Relaxed structures: PdNb2S6

In PdNb2S6, a fraction x of the S atoms was replaced by Se. Every composition used one cell of 9 atoms with 6 of these sites, and the atoms and the lattice relaxed.

PdNb2Se2S4 (C2/m), relaxed in rVV10:
{"group": "C2/m", "cell": {"a": 12.293, "b": 3.338, "c": 10.072, "beta": 114.5}, "sites": [["Nb", "4i", 0.1821, 0.5, 0.2929], ["Pd", "2a", 0, 0, 0], ["S", "4i", 0.1654, 0.5, 0.5462], ["S", "4i", 0.2111, 0, 0.1248], ["Se", "4i", 0.0016, 0, 0.2496]]}

PdNb2Se3S3 (Cm), relaxed in r2SCAN+D3(BJ):
{"group": "Cm", "cell": {"a": 12.25, "b": 3.316, "c": 10.233, "beta": 116.53}, "sites": [["Nb", "2a", 0.1834, 0.5, 0.2892], ["Nb", "2a", 0.3197, 0, 0.707], ["Pd", "2a", 0.496, 0.5, 0.9997], ["S", "2a", 0.1732, 0.5, 0.5369], ["S", "2a", 0.2086, 0, 0.1261], ["S", "2a", 0.4869, 0.5, 0.7663], ["Se", "2a", 0.004, 0, 0.2432], ["Se", "2a", 0.2729, 0.5, 0.8718], ["Se", "2a", 0.3553, 0, 0.4597]]}

PdNb2Se3S3 (Cm), relaxed in rVV10:
{"group": "Cm", "cell": {"a": 12.372, "b": 3.357, "c": 10.404, "beta": 116.59}, "sites": [["Nb", "2a", 0.1835, 0.5, 0.289], ["Nb", "2a", 0.3198, 0, 0.7072], ["Pd", "2a", 0.4955, 0.5, 0.9997], ["S", "2a", 0.1733, 0.5, 0.5362], ["S", "2a", 0.2101, 0, 0.1275], ["S", "2a", 0.4872, 0.5, 0.7665], ["Se", "2a", 0.0029, 0, 0.2436], ["Se", "2a", 0.2697, 0.5, 0.8701], ["Se", "2a", 0.358, 0, 0.4602]]}

PdNb2Se5S (Cm), relaxed in rVV10:
{"group": "Cm", "cell": {"a": 12.641, "b": 3.403, "c": 10.543, "beta": 116.69}, "sites": [["Nb", "2a", 0.1852, 0.5, 0.2949], ["Nb", "2a", 0.32, 0, 0.7073], ["Pd", "2a", 0.0041, 0, 0.9988], ["S", "2a", 0.3281, 0, 0.4618], ["Se", "2a", 0.008, 0, 0.238], ["Se", "2a", 0.1504, 0.5, 0.5395], ["Se", "2a", 0.2257, 0, 0.1295], ["Se", "2a", 0.2831, 0.5, 0.8744], ["Se", "2a", 0.4955, 0.5, 0.7558]]}

PdNb2Se6 (C2/m), relaxed in r2SCAN+D3(BJ):
{"group": "C2/m", "cell": {"a": 12.531, "b": 3.381, "c": 10.44, "beta": 116.3}, "sites": [["Nb", "4i", 0.1797, 0.5, 0.2891], ["Pd", "2a", 0, 0, 0], ["Se", "4i", 0.0062, 0, 0.2388], ["Se", "4i", 0.1591, 0.5, 0.5395], ["Se", "4i", 0.2178, 0, 0.1246]]}

PdNb2Se6 (C2/m), relaxed in rVV10:
{"group": "C2/m", "cell": {"a": 12.667, "b": 3.425, "c": 10.628, "beta": 116.4}, "sites": [["Nb", "4i", 0.1795, 0.5, 0.2886], ["Pd", "2a", 0, 0, 0], ["Se", "4i", 0.0052, 0, 0.2388], ["Se", "4i", 0.1577, 0.5, 0.5389], ["Se", "4i", 0.2204, 0, 0.1261]]}
